Relaxed structures: CuAg2In

In CuAg2In, every In atom was replaced by Al, Pd or Sn. Each began in the structure of CuAg2In, and the atoms and the lattice relaxed within its symmetry.

CuAg2In (I4/mmm), relaxed in LDA (GPAW):
{"group": "I4/mmm", "cell": {"a": 3.962, "c": 8.042}, "sites": [["Ag", "4d", 0, 0.5, 0.25], ["Cu", "2a", 0, 0, 0], ["In", "2b", 0, 0, 0.5]]}

CuAg2In (I4/mmm), relaxed in TM (VASP):
{"group": "I4/mmm", "cell": {"a": 4.009, "c": 8.175}, "sites": [["Ag", "4d", 0, 0.5, 0.25], ["Cu", "2a", 0, 0, 0], ["In", "2b", 0, 0, 0.5]]}

CuAg2In (I4/mmm), relaxed in optB88-vdW (CP2K):
{"group": "I4/mmm", "cell": {"a": 4.112, "c": 8.492}, "sites": [["Ag", "4d", 0, 0.5, 0.25], ["Cu", "2a", 0, 0, 0], ["In", "2b", 0, 0, 0.5]]}

CuAg2Al (I4/mmm), relaxed in PBEsol (our DFT code):
{"group": "I4/mmm", "cell": {"a": 3.932, "c": 7.672}, "sites": [["Ag", "4d", 0, 0.5, 0.25], ["Al", "2b", 0, 0, 0.5], ["Cu", "2a", 0, 0, 0]]}

CuAg2Al (I4/mmm), relaxed in LDA (GPAW):
{"group": "I4/mmm", "cell": {"a": 3.896, "c": 7.57}, "sites": [["Ag", "4d", 0, 0.5, 0.25], ["Al", "2b", 0, 0, 0.5], ["Cu", "2a", 0, 0, 0]]}

CuAg2Al (I4/mmm), relaxed in TM (VASP):
{"group": "I4/mmm", "cell": {"a": 3.927, "c": 7.702}, "sites": [["Ag", "4d", 0, 0.5, 0.25], ["Al", "2b", 0, 0, 0.5], ["Cu", "2a", 0, 0, 0]]}

CuAg2Al (I4/mmm), relaxed in HSE06 (our DFT code) (doubtful: it relaxed to a cell whose proportions differ from the given one's by over 8%):
{"group": "I4/mmm", "cell": {"a": 4.088, "c": 7.401}, "sites": [["Ag", "4d", 0, 0.5, 0.25], ["Al", "2b", 0, 0, 0.5], ["Cu", "2a", 0, 0, 0]]}

CuAg2Al (I4/mmm), relaxed in optB88-vdW (CP2K):
{"group": "I4/mmm", "cell": {"a": 4.037, "c": 7.863}, "sites": [["Ag", "4d", 0, 0.5, 0.25], ["Al", "2b", 0, 0, 0.5], ["Cu", "2a", 0, 0, 0]]}

CuAg2Pd (I4/mmm), relaxed in PBEsol (our DFT code):
{"group": "I4/mmm", "cell": {"a": 3.903, "c": 7.788}, "sites": [["Ag", "4d", 0, 0.5, 0.25], ["Cu", "2a", 0, 0, 0], ["Pd", "2b", 0, 0, 0.5]]}

CuAg2Pd (I4/mmm), relaxed in LDA (GPAW):
{"group": "I4/mmm", "cell": {"a": 3.86, "c": 7.698}, "sites": [["Ag", "4d", 0, 0.5, 0.25], ["Cu", "2a", 0, 0, 0], ["Pd", "2b", 0, 0, 0.5]]}

CuAg2Pd (I4/mmm), relaxed in TM (VASP):
{"group": "I4/mmm", "cell": {"a": 3.908, "c": 7.812}, "sites": [["Ag", "4d", 0, 0.5, 0.25], ["Cu", "2a", 0, 0, 0], ["Pd", "2b", 0, 0, 0.5]]}

CuAg2Pd (I4/mmm), relaxed in HSE06 (our DFT code):
{"group": "I4/mmm", "cell": {"a": 3.972, "c": 7.92}, "sites": [["Ag", "4d", 0, 0.5, 0.25], ["Cu", "2a", 0, 0, 0], ["Pd", "2b", 0, 0, 0.5]]}

CuAg2Pd (I4/mmm), relaxed in optB88-vdW (CP2K):
{"group": "I4/mmm", "cell": {"a": 4.008, "c": 7.993}, "sites": [["Ag", "4d", 0, 0.5, 0.25], ["Cu", "2a", 0, 0, 0], ["Pd", "2b", 0, 0, 0.5]]}

CuAg2Sn (I4/mmm), relaxed in PBEsol (our DFT code):
{"group": "I4/mmm", "cell": {"a": 4.013, "c": 8.356}, "sites": [["Ag", "4d", 0, 0.5, 0.25], ["Cu", "2a", 0, 0, 0], ["Sn", "2b", 0, 0, 0.5]]}

CuAg2Sn (I4/mmm), relaxed in LDA (GPAW):
{"group": "I4/mmm", "cell": {"a": 3.966, "c": 8.243}, "sites": [["Ag", "4d", 0, 0.5, 0.25], ["Cu", "2a", 0, 0, 0], ["Sn", "2b", 0, 0, 0.5]]}

CuAg2Sn (I4/mmm), relaxed in TM (VASP):
{"group": "I4/mmm", "cell": {"a": 4.007, "c": 8.352}, "sites": [["Ag", "4d", 0, 0.5, 0.25], ["Cu", "2a", 0, 0, 0], ["Sn", "2b", 0, 0, 0.5]]}

CuAg2Sn (I4/mmm), relaxed in HSE06 (our DFT code):
{"group": "I4/mmm", "cell": {"a": 4.059, "c": 8.551}, "sites": [["Ag", "4d", 0, 0.5, 0.25], ["Cu", "2a", 0, 0, 0], ["Sn", "2b", 0, 0, 0.5]]}

CuAg2Sn (I4/mmm), relaxed in optB88-vdW (CP2K):
{"group": "I4/mmm", "cell": {"a": 4.131, "c": 8.799}, "sites": [["Ag", "4d", 0, 0.5, 0.25], ["Cu", "2a", 0, 0, 0], ["Sn", "2b", 0, 0, 0.5]]}

CuAg2Al (I4/mmm), held on the lattice of CuAg2In, relaxed in r2SCAN (our DFT code):
{"group": "I4/mmm", "cell": {"a": 4.033, "c": 8.3}, "sites": [["Ag", "4d", 0, 0.5, 0.25], ["Al", "2b", 0, 0, 0.5], ["Cu", "2a", 0, 0, 0]]}

CuAg2Al (I4/mmm), held on the lattice of CuAg2In, relaxed in PBEsol (our DFT code):
{"group": "I4/mmm", "cell": {"a": 4.008, "c": 8.175}, "sites": [["Ag", "4d", 0, 0.5, 0.25], ["Al", "2b", 0, 0, 0.5], ["Cu", "2a", 0, 0, 0]]}

CuAg2Al (I4/mmm), held on the lattice of CuAg2In, relaxed in LDA (GPAW):
{"group": "I4/mmm", "cell": {"a": 3.962, "c": 8.043}, "sites": [["Ag", "4d", 0, 0.5, 0.25], ["Al", "2b", 0, 0, 0.5], ["Cu", "2a", 0, 0, 0]]}

CuAg2Al (I4/mmm), held on the lattice of CuAg2In, relaxed in TM (VASP):
{"group": "I4/mmm", "cell": {"a": 4.009, "c": 8.177}, "sites": [["Ag", "4d", 0, 0.5, 0.25], ["Al", "2b", 0, 0, 0.5], ["Cu", "2a", 0, 0, 0]]}

CuAg2Al (I4/mmm), held on the lattice of CuAg2In, relaxed in HSE06 (our DFT code):
{"group": "I4/mmm", "cell": {"a": 4.08, "c": 8.302}, "sites": [["Ag", "4d", 0, 0.5, 0.25], ["Al", "2b", 0, 0, 0.5], ["Cu", "2a", 0, 0, 0]]}

CuAg2Al (I4/mmm), held on the lattice of CuAg2In, relaxed in optB88-vdW (CP2K):
{"group": "I4/mmm", "cell": {"a": 4.112, "c": 8.493}, "sites": [["Ag", "4d", 0, 0.5, 0.25], ["Al", "2b", 0, 0, 0.5], ["Cu", "2a", 0, 0, 0]]}
